Relaxed structures: NaAg2

In NaAg2, one Na atom in 8 was replaced by Ti, In or W. All runs used one cell of 24 atoms, in which the atoms and the lattice relaxed.

Ti substituting for Na in NaAg2 (Fd-3m), 1 in 8, relaxed in PBE (VASP):
{"group": "P-43m", "cell": {"a": 7.97}, "sites": [["Ag", "4e", 0.3742, 0.3742, 0.3742], ["Ag", "12i", 0.1207, 0.1207, 0.3669], ["Na", "3c", 0, 0.5, 0.5], ["Na", "4e", 0.2512, 0.2512, 0.7488], ["Ti", "1a", 0, 0, 0]]}

In substituting for Na in NaAg2 (Fd-3m), 1 in 8, relaxed in PBE (VASP):
{"group": "P-43m", "cell": {"a": 8.003}, "sites": [["Ag", "4e", 0.3749, 0.3749, 0.3749], ["Ag", "12i", 0.1239, 0.1239, 0.373], ["In", "1a", 0, 0, 0], ["Na", "3c", 0, 0.5, 0.5], ["Na", "4e", 0.2502, 0.2502, 0.7498]]}

W substituting for Na in NaAg2 (Fd-3m), 1 in 8, relaxed in PBE (VASP):
{"group": "P-43m", "cell": {"a": 7.939}, "sites": [["Ag", "4e", 0.3739, 0.3739, 0.3739], ["Ag", "12i", 0.1197, 0.1197, 0.3648], ["Na", "3c", 0, 0.5, 0.5], ["Na", "4e", 0.248, 0.248, 0.752], ["W", "1a", 0, 0, 0]]}
